Relaxed structures: Sc5Ag4Si

In Sc5Ag4Si, a fraction x of the Si atoms was replaced by Sn. Every composition used one cell of 20 atoms with 2 of these sites, and the atoms and the lattice relaxed.

Sc5Ag4Si (P4/mmm), relaxed in r2SCAN:
{"group": "P4/mmm", "cell": {"a": 3.414, "c": 16.752}, "sites": [["Ag", "2h", 0.5, 0.5, 0.1006], ["Ag", "2h", 0.5, 0.5, 0.3059], ["Sc", "1a", 0, 0, 0], ["Sc", "2g", 0, 0, 0.204], ["Sc", "2g", 0, 0, 0.4081], ["Si", "1d", 0.5, 0.5, 0.5]]}

Sc5Ag4Si (P4/mmm), relaxed in HSE06:
{"group": "P4/mmm", "cell": {"a": 3.426, "c": 16.82}, "sites": [["Ag", "2h", 0.5, 0.5, 0.1006], ["Ag", "2h", 0.5, 0.5, 0.3069], ["Sc", "1a", 0, 0, 0], ["Sc", "2g", 0, 0, 0.2046], ["Sc", "2g", 0, 0, 0.4085], ["Si", "1d", 0.5, 0.5, 0.5]]}

Sc10Ag8SnSi (I4/mmm), relaxed in PBEsol:
{"group": "I4/mmm", "cell": {"a": 4.78, "c": 33.996}, "sites": [["Ag", "4e", 0, 0, 0.1014], ["Ag", "4e", 0, 0, 0.2007], ["Ag", "4e", 0, 0, 0.2992], ["Ag", "4e", 0, 0, 0.399], ["Sc", "4d", 0, 0.5, 0.25], ["Sc", "8g", 0, 0.5, 0.0507], ["Sc", "8g", 0, 0.5, 0.1505], ["Si", "2a", 0, 0, 0], ["Sn", "2b", 0, 0, 0.5]]}

Sc10Ag8SnSi (I4/mmm), relaxed in HSE06:
{"group": "I4/mmm", "cell": {"a": 4.87, "c": 34.14}, "sites": [["Ag", "4e", 0, 0, 0.1005], ["Ag", "4e", 0, 0, 0.2006], ["Ag", "4e", 0, 0, 0.2992], ["Ag", "4e", 0, 0, 0.4002], ["Sc", "4d", 0, 0.5, 0.25], ["Sc", "8g", 0, 0.5, 0.0501], ["Sc", "8g", 0, 0.5, 0.1497], ["Si", "2a", 0, 0, 0], ["Sn", "2b", 0, 0, 0.5]]}

Sc5Ag4Sn (P4/mmm), relaxed in r2SCAN:
{"group": "P4/mmm", "cell": {"a": 3.428, "c": 17.412}, "sites": [["Ag", "2h", 0.5, 0.5, 0.0967], ["Ag", "2h", 0.5, 0.5, 0.2908], ["Sc", "1a", 0, 0, 0], ["Sc", "2g", 0, 0, 0.1952], ["Sc", "2g", 0, 0, 0.3904], ["Sn", "1d", 0.5, 0.5, 0.5]]}

Sc5Ag4Sn (P4/mmm), relaxed in PBEsol:
{"group": "P4/mmm", "cell": {"a": 3.383, "c": 17.347}, "sites": [["Ag", "2h", 0.5, 0.5, 0.0967], ["Ag", "2h", 0.5, 0.5, 0.2904], ["Sc", "1a", 0, 0, 0], ["Sc", "2g", 0, 0, 0.1948], ["Sc", "2g", 0, 0, 0.3901], ["Sn", "1d", 0.5, 0.5, 0.5]]}

Sc5Ag4Sn (P4/mmm), relaxed in HSE06:
{"group": "P4/mmm", "cell": {"a": 3.449, "c": 17.405}, "sites": [["Ag", "2h", 0.5, 0.5, 0.097], ["Ag", "2h", 0.5, 0.5, 0.2927], ["Sc", "1a", 0, 0, 0], ["Sc", "2g", 0, 0, 0.1963], ["Sc", "2g", 0, 0, 0.3915], ["Sn", "1d", 0.5, 0.5, 0.5]]}
